Crystal record: Hf8Mo (I4/mmm)

Hf8Mo was modelled from Ta8Mo (I4/mmm) by replacing Ta by Hf.

PBEsol: plane-wave DFT (our DFT code), gave the structure
SevenNet-l3i5: machine-learned potential, relaxed for itself
r2SCAN: meta-GGA DFT (our DFT code), relaxed for itself
GAM: plane-wave DFT (VASP), relaxed for itself

Computing times, on virtual CPUs of a shared AMD EPYC server
Method | k-points | One run
PBEsol (our DFT code) | 11×11×11 | 3.6 min on 2 CPUs
GAM (VASP) | 11×11×11 | not given
r2SCAN (our DFT code) | 11×11×11 | 89 s on 2 CPUs
SevenNet-l3i5 | n/a | under 1 s on 1 CPU
One run is the wall time to compute the 9-atom cell from scratch, at fixed geometry with those k-points, plus any analysis of its bands, orbitals and charges, which differs between methods.

A machine-learned potential finds that this structure, once disturbed, distorts and gains at least 52 meV per atom. GAM is a nonseparable gradient functional of the Minnesota family, made for molecules, including those with transition metals. The density of states is a broadened average over interpolated bands, and can be 20% or more from the value at the Fermi level itself.

Property | Method and value
Formation energy (eV/atom) | PBEsol gives 0.100, SevenNet-l3i5 gives 0.030, r2SCAN gives 0.130, GAM gives 0.142
Volume per atom (Å³) | PBEsol gives 20.66, SevenNet-l3i5 gives 21.76, r2SCAN gives 21.47, GAM gives 21.89
Density of states at E_F (states/eV per atom) | PBEsol gives 1.50, r2SCAN gives 1.46, GAM gives 1.65
Highest phonon at Γ (cm⁻¹) | PBEsol gives 173, SevenNet-l3i5 gives 141, r2SCAN gives 183

It has no band gap in PBEsol, and the states at the Fermi level are mainly Hf d.

At 0 K, PBEsol finds it unstable, with imaginary vibration at the zone centre (down to 47i cm⁻¹). In PBEsol it is unstable against its elements.

The crystal is tetragonal (I4/mmm). Its primitive cell in extended XYZ format, in Å:
9
Lattice="0 0 -3.322 5.2896 -5.2896 -1.661 -5.2896 -5.2896 1.661" pbc="T T T"
Mo 0 0 0
Hf -1.621 -1.621 -1.661
Hf -3.669 -3.669 0
Hf 1.621 -1.621 -1.661
Hf 3.669 -3.669 -3.322
Hf -1.748 -5.29 -1.661
Hf 1.748 -5.29 -1.661
Hf 0 -7.038 0
Hf 0 -3.541 0